Computed properties of AuSeO3 (P21/m)

This crystal was modelled from AgTeO3 (P21/m) by replacing Te by Se, then replacing Ag by Au.

VASP relaxed the cell in PBEsol, with PBE PAW potentials (O, Se, Au), a 520 eV cutoff, Gaussian smearing of 0.1 eV. A copy was also relaxed with the machine-learned potential SevenNet-0.

Computing times, on virtual CPUs of a shared Intel Xeon server
Method | k-points | One run
PBEsol (VASP) | 6×4×5 | not given
r2SCAN (GPAW) | 6×4×5 | 12 min on 8 CPUs
HSE06 (VASP) | 3×2×3 | not given
HSEsol (VASP) | 3×2×3 | not given
SevenNet-0 | n/a | under 1 s on 1 CPU
One run is the wall time to compute the 20-atom cell from scratch, at fixed geometry with those k-points, plus any analysis of its bands, orbitals and charges, which differs between methods.

A machine-learned potential finds that this structure, once disturbed, distorts and gains at least 85 meV per atom. The density of states is a broadened average over interpolated bands, and can be 20% or more from the value at the Fermi level itself.

The crystal is monoclinic, P21/m (No. 11), with a = 5.742 Å, b = 7.049 Å, c = 6.746 Å, β = 102.5°. Its sites are O 2e (0.387, 1/4, 0.055), 2e (0.106, 1/4, 0.517), 4f (0.175, 0.534, 0.293), 4f (0.706, 0.055, 0.299); Au 2a (0, 0, 0), 2e (0.381, 3/4, 0.143); Se 2c (0, 0, 1/2), 2e (0.510, 1/4, 0.311).

At 0 K, SevenNet-0 finds it unstable, with imaginary vibration at the zone centre (down to 112i cm⁻¹).

Property | PBEsol | SevenNet-0
Formation energy (eV/atom) | −0.275 | −0.298
Volume per atom (Å³) | 13.33 | 14.44
Density of states within 0.4 eV of E_F (states/eV per atom) | 0.37 | n/a

It has no band gap in PBEsol, and the states at the Fermi level are mainly Au d and O p. In GPAW, PBEsol gives a formation energy of −0.219 eV/atom. Local-orbital PBEsol in the program SIESTA disagrees on the formation energy, giving −0.136 eV/atom.